Computed properties of LaPd3Sn (Imma)

This crystal was modelled from BaPd3Ge (Imma) by replacing Ba by La, then replacing Ge by Sn.

Method
Structure relaxed by PBEsol in a DFT program. Relaxed separately: the hybrid HSE06, the machine-learned potential PET-MAD-S 1.6 and r2SCAN.

Computing times, on virtual CPUs of a shared AMD EPYC server
Method | k-points | One run
PBEsol | 6×6×6 | 56 s on 1 CPU
r2SCAN | 6×6×6 | 55 s on 1 CPU
HSE06 | 6×6×6 | 85 s on 8 CPUs
PET-MAD-S 1.6 | n/a | under 1 s on 1 CPU
One run is the wall time to compute the 10-atom cell from scratch, at fixed geometry with those k-points, plus any analysis of its bands, orbitals and charges, which differs between methods.

HSE06 tends to make a metal's bands too wide and its moments too large, so a GGA is often nearer to measurement. The density of states is a broadened average over interpolated bands, and can be 20% or more from the value at the Fermi level itself.

Structure
{"space_group": "Imma (No. 74)", "abc_angstrom": [5.587, 7.96, 9.02], "angles": [90, 90, 90], "sites": [["Sn", "4a", 0, 0, 0], ["Pd", "4e", 0, 0.75, 0.1922], ["Pd", "8g", 0.25, 0.0557, 0.25], ["La", "4e", 0, 0.25, 0.4954]]}

Properties
Formation energy (eV/atom): PBEsol gives −0.677, HSE06 gives −0.867, PET-MAD-S 1.6 gives −0.704, r2SCAN gives −0.715
Volume per atom (Å³): PBEsol gives 20.06, HSE06 gives 20.91, PET-MAD-S 1.6 gives 20.71, r2SCAN gives 21.15
Bulk modulus (GPa): PBEsol gives 103, PET-MAD-S 1.6 gives 85
Density of states within 0.4 eV of E_F (states/eV per atom): PBEsol gives 0.55, HSE06 gives 0.36, r2SCAN gives 0.50
Shear modulus (GPa): PBEsol gives 30, PET-MAD-S 1.6 gives 28
Debye temperature from elasticity (K): PBEsol gives 220, PET-MAD-S 1.6 gives 213

It has no band gap in PBEsol. It has none in HSE06 either.

Stability
At 0 K, PBEsol finds no imaginary vibration at the zone centre, though r2SCAN finds almost no stiffness against one strain.